Relaxed structures: La2O3

One point defect at a time was put into strained La2O3: La vacancy; La interstitial; Cu interstitial. The perfect cell has 30 atoms. Its lattice was held, and the atoms relaxed.

La2O3 (P-3m1), under +2% of biaxial strain in the (0001) plane, relaxed in PBE (VASP):
{"group": "P-3m1", "cell": {"a": 4.016, "c": 6.033}, "sites": [["La", "2d", "1/3", "2/3", 0.2469], ["O", "1a", 0, 0, 0], ["O", "2d", "1/3", "2/3", 0.648]]}

A neutral La vacancy in La2O3 (P-3m1), under +2% of biaxial strain in the (0001) plane, 30-atom cell, spin-polarized, relaxed in PBE (VASP):
{"group": "P31m", "cell": {"a": 6.957, "c": 12.066}, "sites": [["La", "1a", 0, 0, 0.8864], ["La", "2b", "1/3", "2/3", 0.3764], ["La", "2b", "1/3", "2/3", 0.8787], ["La", "3c", 0, 0.6615, 0.1292], ["La", "3c", 0, 0.6693, 0.6235], ["O", "1a", 0, 0, 0.0983], ["O", "1a", 0, 0, 0.6704], ["O", "2b", "1/3", "2/3", 0.1745], ["O", "2b", "1/3", "2/3", 0.6845], ["O", "3c", 0, 0.3771, 0.5193], ["O", "3c", 0, 0.378, 0.9957], ["O", "3c", 0, 0.6438, 0.3203], ["O", "3c", 0, 0.6797, 0.8253]]}

A neutral La interstitial in La2O3 (P-3m1), under +2% of biaxial strain in the (0001) plane, 30-atom cell, relaxed in PBE (VASP):
{"group": "P-31m", "cell": {"a": 6.957, "c": 12.066}, "sites": [["La", "1a", 0, 0, 0], ["La", "6k", 0, 0.3242, 0.3749], ["La", "6k", 0, 0.3746, 0.8613], ["O", "2e", 0, 0, 0.2651], ["O", "4h", "1/3", "2/3", 0.2498], ["O", "6k", 0, 0.3181, 0.0773], ["O", "6k", 0, 0.3351, 0.5741]]}

A neutral Cu interstitial in La2O3 (P-3m1), under +2% of biaxial strain in the (0001) plane, 30-atom cell, spin-polarized, relaxed in PBE (VASP):
{"group": "P31m", "cell": {"a": 6.957, "c": 12.066}, "sites": [["Cu", "1a", 0, 0, 0.2911], ["La", "3c", 0, 0.3147, 0.1219], ["La", "3c", 0, 0.3172, 0.6245], ["La", "3c", 0, 0.6299, 0.379], ["La", "3c", 0, 0.6539, 0.8751], ["O", "1a", 0, 0, 0.0056], ["O", "1a", 0, 0, 0.5247], ["O", "2b", "1/3", "2/3", 0.4836], ["O", "2b", "1/3", "2/3", 0.9845], ["O", "3c", 0, 0.3055, 0.3298], ["O", "3c", 0, 0.3212, 0.8207], ["O", "3c", 0, 0.6374, 0.1749], ["O", "3c", 0, 0.6534, 0.6724]]}
